Relaxed structures: ZnTiF6

One point defect at a time was put into ZnTiF6: F vacancy; Ti-on-Zn antisite; Ti interstitial. The perfect cell has 32 atoms. Its lattice was held, and the atoms relaxed.

ZnTiF6 (Fm-3m), relaxed in vdW-DF-cx (SIESTA):
{"group": "Fm-3m", "cell": {"a": 7.814}, "sites": [["F", "24e", 0, 0, 0.2601], ["Ti", "4b", 0, 0, 0.5], ["Zn", "4a", 0, 0, 0]]}

A neutral F vacancy in ZnTiF6 (Fm-3m), 32-atom cell, spin-polarized, relaxed in r2SCAN (VASP):
{"group": "P4mm", "cell": {"a": 7.766, "c": 7.766}, "sites": [["F", "1a", 0, 0, 0.2619], ["F", "1a", 0, 0, 0.7437], ["F", "1b", 0.5, 0.5, 0.7435], ["F", "2c", 0, 0.5, 0.2457], ["F", "2c", 0, 0.5, 0.7583], ["F", "4e", 0, 0.2415, 0.5037], ["F", "4e", 0, 0.2587, 0.9996], ["F", "4f", 0.248, 0.5, 0.0149], ["F", "4f", 0.2613, 0.5, 0.4718], ["Ti", "1a", 0, 0, 0.5033], ["Ti", "1b", 0.5, 0.5, 0.5087], ["Ti", "2c", 0, 0.5, 0.0045], ["Zn", "1a", 0, 0, 0.0034], ["Zn", "1b", 0.5, 0.5, 0.9936], ["Zn", "2c", 0, 0.5, 0.5025]]}

A neutral F vacancy in ZnTiF6 (Fm-3m), 32-atom cell, spin-polarized, relaxed in PBEsol (VASP):
{"group": "P4mm", "cell": {"a": 7.77, "c": 7.77}, "sites": [["F", "1a", 0, 0, 0.2624], ["F", "1a", 0, 0, 0.7442], ["F", "1b", 0.5, 0.5, 0.7438], ["F", "2c", 0, 0.5, 0.2442], ["F", "2c", 0, 0.5, 0.7586], ["F", "4e", 0, 0.2419, 0.5046], ["F", "4e", 0, 0.2594, 0.9998], ["F", "4f", 0.2474, 0.5, 0.0142], ["F", "4f", 0.2626, 0.5, 0.4723], ["Ti", "1a", 0, 0, 0.5038], ["Ti", "1b", 0.5, 0.5, 0.5106], ["Ti", "2c", 0, 0.5, 0.0036], ["Zn", "1a", 0, 0, 0.0036], ["Zn", "1b", 0.5, 0.5, 0.9939], ["Zn", "2c", 0, 0.5, 0.5011]]}

A neutral Ti-on-Zn antisite in ZnTiF6 (Fm-3m), 32-atom cell, spin-polarized, relaxed in r2SCAN (VASP):
{"group": "Pm-3m", "cell": {"a": 7.766}, "sites": [["F", "6e", 0, 0, 0.2511], ["F", "6f", 0.259, 0.5, 0.5], ["F", "12h", 0, 0.2421, 0.5], ["Ti", "1a", 0, 0, 0], ["Ti", "1b", 0.5, 0.5, 0.5], ["Ti", "3d", 0, 0, 0.5], ["Zn", "3c", 0, 0.5, 0.5]]}

A neutral Ti-on-Zn antisite in ZnTiF6 (Fm-3m), 32-atom cell, spin-polarized, relaxed in PBEsol (VASP):
{"group": "Pm-3m", "cell": {"a": 7.77}, "sites": [["F", "6e", 0, 0, 0.2505], ["F", "6f", 0.2594, 0.5, 0.5], ["F", "12h", 0, 0.2415, 0.5], ["Ti", "1a", 0, 0, 0], ["Ti", "1b", 0.5, 0.5, 0.5], ["Ti", "3d", 0, 0, 0.5], ["Zn", "3c", 0, 0.5, 0.5]]}

A neutral Ti-on-Zn antisite in ZnTiF6 (Fm-3m), 32-atom cell, spin-polarized, relaxed in vdW-DF-cx (SIESTA):
{"group": "Pm-3m", "cell": {"a": 7.814}, "sites": [["F", "6e", 0, 0, 0.2506], ["F", "6f", 0.2602, 0.5, 0.5], ["F", "12h", 0, 0.2407, 0.5], ["Ti", "1a", 0, 0, 0], ["Ti", "1b", 0.5, 0.5, 0.5], ["Ti", "3d", 0, 0, 0.5], ["Zn", "3c", 0, 0.5, 0.5]]}

A neutral Ti interstitial in ZnTiF6 (Fm-3m), 32-atom cell, spin-polarized, relaxed in r2SCAN (VASP):
{"group": "P-43m", "cell": {"a": 7.766}, "sites": [["F", "12i", 0.0027, 0.2296, 0.2296], ["F", "12i", 0.2436, 0.2436, 0.4928], ["Ti", "1a", 0, 0, 0], ["Ti", "4e", 0.2502, 0.2502, 0.2502], ["Zn", "4e", 0.2552, 0.2552, 0.7448]]}

A neutral Ti interstitial in ZnTiF6 (Fm-3m), 32-atom cell, spin-polarized, relaxed in PBEsol (VASP):
{"group": "P-43m", "cell": {"a": 7.77}, "sites": [["F", "12i", 0.0026, 0.2283, 0.2283], ["F", "12i", 0.2422, 0.2422, 0.4916], ["Ti", "1a", 0, 0, 0], ["Ti", "4e", 0.2493, 0.2493, 0.2493], ["Zn", "4e", 0.256, 0.256, 0.744]]}
